Crystal record: Cu4NiAgAl6 (I4/mmm)

This crystal was modelled from Ru2NiAl3 (P4/mmm) by replacing Ru by Cu, then replacing 50% of the Ni by Ag in an ordered pattern.

The geometry is from r2SCAN (VASP, 500 eV cutoff) under symmetry constraints. Values from the machine-learned potential PET-OMat-S follow a separate relaxation.

Computing times, on virtual CPUs of a shared AMD EPYC server
Method | k-points | One run
r2SCAN (VASP) | 7×7×7 | not given
r2SCAN (GPAW) | 7×7×7 | 10 min on 8 CPUs
revTPSS (VASP) | 7×7×7 | not given
PET-OMat-S | n/a | under 1 s on 1 CPU
One run is the wall time to compute the 12-atom cell from scratch, at fixed geometry with those k-points, plus any analysis of its bands, orbitals and charges, which differs between methods.

A machine-learned potential finds that this structure, once disturbed, distorts and gains at least 11 meV per atom. The properties listed below are for a state with no moment on Ni. The density of states is a broadened average over interpolated bands, and can be 20% or more from the value at the Fermi level itself.

The crystal is tetragonal (I4/mmm). Its primitive cell in fractional coordinates:
a, b, c = 4.298, 4.298, 9.12 Å; α, β, γ = 76.37°, 103.63°, 90°
Al 0.25 0.25 0.5
Al 0.75 0.75 0.5
Al 0.4135 0.0865 0.827
Al 0.9135 0.5865 0.827
Al 0.0865 0.4135 0.173
Al 0.5865 0.9135 0.173
Ag 0 0 0
Ni 0.5 0.5 0
Cu 0.8291 0.1709 0.6582
Cu 0.3322 0.6678 0.6645
Cu 0.6678 0.3322 0.3355
Cu 0.1709 0.8291 0.3418

At 0 K, PET-OMat-S finds it unstable, with imaginary vibration at the zone centre (down to 70i cm⁻¹).

Property | r2SCAN | PET-OMat-S
Formation energy (eV/atom) | −0.210 | −0.197
Volume per atom (Å³) | 13.24 | 13.55
Density of states within 0.4 eV of E_F (states/eV per atom) | 0.20 | n/a

It has no band gap in r2SCAN. The force field EAM disagrees on the volume per atom, giving 15.21 Å³.